Relaxed structures: SnSiC2

The amount of Bi in SnSiC2 was varied, by putting it in place of one Sn atom in cells of 32 and 16 atoms. In each cell the atoms and the lattice relaxed.

SnSiC2 (P63mc), relaxed in PBE (VASP):
{"group": "P6_3mc", "cell": {"a": 3.346, "c": 11.015}, "sites": [["C", "2a", 0, 0, 0.0162], ["C", "2b", "1/3", "2/3", 0.2367], ["Si", "2a", 0, 0, 0.1849], ["Sn", "2b", "1/3", "2/3", 0.4382]]}

Bi substituting for Sn in SnSiC2 (P63mc), 12.5% Bi, spin-polarized, relaxed in PBE (VASP):
{"group": "P3m1", "cell": {"a": 6.704, "c": 11.165}, "sites": [["Bi", "1a", 0, 0, 0.9372], ["C", "1a", 0, 0, 0.7139], ["C", "1b", "1/3", "2/3", 0.2397], ["C", "1c", "2/3", "1/3", 0.0173], ["C", "1c", "2/3", "1/3", 0.5176], ["C", "3d", 0.0001, 0.5001, 0.7364], ["C", "3d", 0.168, 0.336, 0.514], ["C", "3d", 0.1723, 0.3447, 0.0232], ["C", "3d", 0.334, 0.167, 0.2383], ["Si", "1c", "2/3", "1/3", 0.1858], ["Si", "1c", "2/3", "1/3", 0.685], ["Si", "3d", 0.1664, 0.3327, 0.6804], ["Si", "3d", 0.1678, 0.3356, 0.189], ["Sn", "1b", "1/3", "2/3", 0.4364], ["Sn", "3d", 0, 0.5, 0.9384], ["Sn", "3d", 0.3338, 0.1669, 0.4388]]}

Bi substituting for Sn in SnSiC2 (P63mc), 25% Bi, spin-polarized, relaxed in PBE (VASP):
16
Lattice="3.3469 0 0 -1.6734 2.8985 0 0 0 23.603" pbc="T T T"
C 0 0 0.078
Si 0 0 1.939
C 0 1.932 2.505
Sn 0 1.932 4.731
C 0 0 5.585
Si 0 0 7.48
C 1.673 0.966 7.864
Bi 1.673 0.966 11.526
C 0 0 12.682
Si 0 0 14.531
C 0 1.932 15.093
Sn 0 1.932 17.318
C 0 0 18.174
Si 0 0 20.035
C 1.673 0.966 20.603
Sn 1.673 0.966 22.825
